Relaxed structures: W2S3Se

In W2S3Se, a fraction x of the Se atoms was replaced by Te. Every composition used one cell of 12 atoms with 2 of these sites, and the atoms and the lattice relaxed.

W2S3Se (Pm), relaxed in HSE06+D3 (VASP):
{"group": "Pm", "cell": {"a": 5.495, "b": 3.175, "c": 6.649, "beta": 105.91}, "sites": [["S", "1a", 0.5849, 0, 0.76], ["S", "1b", 0.0836, 0.5, 0.756], ["S", "1b", 0.2441, 0.5, 0.2401], ["Se", "1a", 0.753, 0, 0.266], ["W", "1a", 0.9998, 0, 0.9987], ["W", "1b", 0.4953, 0.5, 0.9991]]}

W2S3Se (Pm), relaxed in rVV10 (our DFT code):
{"group": "Pm", "cell": {"a": 5.623, "b": 3.25, "c": 6.607, "beta": 106.34}, "sites": [["S", "1a", 0.5831, 0, 0.7536], ["S", "1b", 0.0816, 0.5, 0.7492], ["S", "1b", 0.2459, 0.5, 0.2463], ["Se", "1a", 0.7552, 0, 0.2736], ["W", "1a", 0, 0, 0.9985], ["W", "1b", 0.4949, 0.5, 0.9986]]}

W2S3Se (Pm), relaxed in r2SCAN+D3(BJ) (our DFT code):
{"group": "Pm", "cell": {"a": 5.539, "b": 3.201, "c": 6.572, "beta": 106.24}, "sites": [["S", "1a", 0.5836, 0, 0.7562], ["S", "1b", 0.0823, 0.5, 0.752], ["S", "1b", 0.2454, 0.5, 0.244], ["Se", "1a", 0.7543, 0, 0.2698], ["W", "1a", 0, 0, 0.9987], ["W", "1b", 0.4951, 0.5, 0.9989]]}

W2S3Se (Pm), relaxed in optPBE-vdW (VASP):
{"group": "Pm", "cell": {"a": 5.603, "b": 3.239, "c": 6.76, "beta": 105.92}, "sites": [["S", "1a", 0.5854, 0, 0.7606], ["S", "1b", 0.0838, 0.5, 0.7562], ["S", "1b", 0.2437, 0.5, 0.2395], ["Se", "1a", 0.7528, 0, 0.266], ["W", "1a", 0.0001, 0, 0.9986], ["W", "1b", 0.4949, 0.5, 0.9988]]}

W2S3Se (Pm), relaxed in vdW-DF-C09 (SIESTA):
{"group": "Pm", "cell": {"a": 5.523, "b": 3.194, "c": 6.45, "beta": 106.48}, "sites": [["S", "1a", 0.5806, 0, 0.7476], ["S", "1b", 0.0799, 0.5, 0.7435], ["S", "1b", 0.248, 0.5, 0.2518], ["Se", "1a", 0.7575, 0, 0.2803], ["W", "1a", 0, 0, 0.9982], ["W", "1b", 0.4948, 0.5, 0.9983]]}

W4S6TeSe (Cm), relaxed in rVV10 (our DFT code):
{"group": "Cm", "cell": {"a": 11.315, "b": 6.552, "c": 7.547, "beta": 120.3}, "sites": [["S", "2a", 0.4127, 0, 0.2389], ["S", "2a", 0.4135, 0.5, 0.2415], ["S", "4b", 0.0031, 0.2499, 0.7647], ["S", "4b", 0.1652, 0.25, 0.2466], ["Se", "2a", 0.2442, 0.5, 0.7374], ["Te", "2a", 0.232, 0, 0.7015], ["W", "2a", 0.002, 0, 0.0046], ["W", "2a", 0.0031, 0.5, 0.0047], ["W", "4b", 0.2486, 0.2515, 0.0046]]}

W4S6TeSe (Cm), relaxed in r2SCAN+D3(BJ) (our DFT code):
{"group": "Cm", "cell": {"a": 11.149, "b": 6.453, "c": 7.483, "beta": 120.02}, "sites": [["S", "2a", 0.4116, 0, 0.2362], ["S", "2a", 0.4126, 0.5, 0.2392], ["S", "4b", 0.0039, 0.2498, 0.7667], ["S", "4b", 0.1641, 0.2499, 0.2441], ["Se", "2a", 0.2456, 0.5, 0.741], ["Te", "2a", 0.2335, 0, 0.7053], ["W", "2a", 0.0019, 0, 0.0045], ["W", "2a", 0.0029, 0.5, 0.0044], ["W", "4b", 0.2485, 0.2516, 0.0042]]}

W4S6TeSe (Cm), relaxed in optPBE-vdW (VASP):
{"group": "Cm", "cell": {"a": 11.276, "b": 6.528, "c": 7.671, "beta": 119.63}, "sites": [["S", "2a", 0.4104, 0, 0.2322], ["S", "2a", 0.4115, 0.5, 0.2352], ["S", "4b", 0.0051, 0.2498, 0.7708], ["S", "4b", 0.1629, 0.2498, 0.2402], ["Se", "2a", 0.2466, 0.5, 0.7445], ["Te", "2a", 0.2347, 0, 0.7093], ["W", "2a", 0.0019, 0, 0.0044], ["W", "2a", 0.003, 0.5, 0.0044], ["W", "4b", 0.2485, 0.2515, 0.0043]]}

W4S6TeSe (Cm), relaxed in vdW-DF-C09 (SIESTA):
{"group": "Cm", "cell": {"a": 11.11, "b": 6.437, "c": 7.377, "beta": 120.33}, "sites": [["S", "2a", 0.4143, 0, 0.245], ["S", "2a", 0.4147, 0.5, 0.2468], ["S", "4b", 0.0016, 0.2498, 0.7596], ["S", "4b", 0.1668, 0.2502, 0.2516], ["Se", "2a", 0.2423, 0.5, 0.7311], ["Te", "2a", 0.2302, 0, 0.6951], ["W", "2a", 0.002, 0, 0.0048], ["W", "2a", 0.003, 0.5, 0.0051], ["W", "4b", 0.2489, 0.2512, 0.005]]}

W2S3Te (Pm), relaxed in HSE06+D3 (VASP):
{"group": "Pm", "cell": {"a": 5.556, "b": 3.23, "c": 6.876, "beta": 105.15}, "sites": [["S", "1a", 0.5896, 0, 0.7682], ["S", "1b", 0.0861, 0.5, 0.7597], ["S", "1b", 0.2364, 0.5, 0.2227], ["Te", "1a", 0.757, 0, 0.2838], ["W", "1a", 0.0008, 0, 0.9927], ["W", "1b", 0.4906, 0.5, 0.9928]]}

W2S3Te (Pm), relaxed in rVV10 (our DFT code):
{"group": "Pm", "cell": {"a": 5.688, "b": 3.309, "c": 6.87, "beta": 105.38}, "sites": [["S", "1a", 0.5889, 0, 0.7639], ["S", "1b", 0.0853, 0.5, 0.7546], ["S", "1b", 0.2371, 0.5, 0.2267], ["Te", "1a", 0.7582, 0, 0.29], ["W", "1a", 0.0012, 0, 0.9923], ["W", "1b", 0.4901, 0.5, 0.9922]]}

W2S3Te (Pm), relaxed in optPBE-vdW (VASP):
{"group": "Pm", "cell": {"a": 5.669, "b": 3.297, "c": 7.01, "beta": 105.0}, "sites": [["S", "1a", 0.5911, 0, 0.77], ["S", "1b", 0.0871, 0.5, 0.7607], ["S", "1b", 0.2353, 0.5, 0.2212], ["Te", "1a", 0.7557, 0, 0.2825], ["W", "1a", 0.0014, 0, 0.9927], ["W", "1b", 0.4901, 0.5, 0.9926]]}

W2S3Te (Pm), relaxed in vdW-DF-C09 (SIESTA):
{"group": "Pm", "cell": {"a": 5.582, "b": 3.251, "c": 6.719, "beta": 105.6}, "sites": [["S", "1a", 0.0834, 0, 0.7498], ["S", "1a", 0.2394, 0, 0.2317], ["S", "1b", 0.5856, 0.5, 0.7579], ["Te", "1b", 0.7612, 0.5, 0.2968], ["W", "1a", 0.4905, 0, 0.9916], ["W", "1b", 0.0005, 0.5, 0.9919]]}
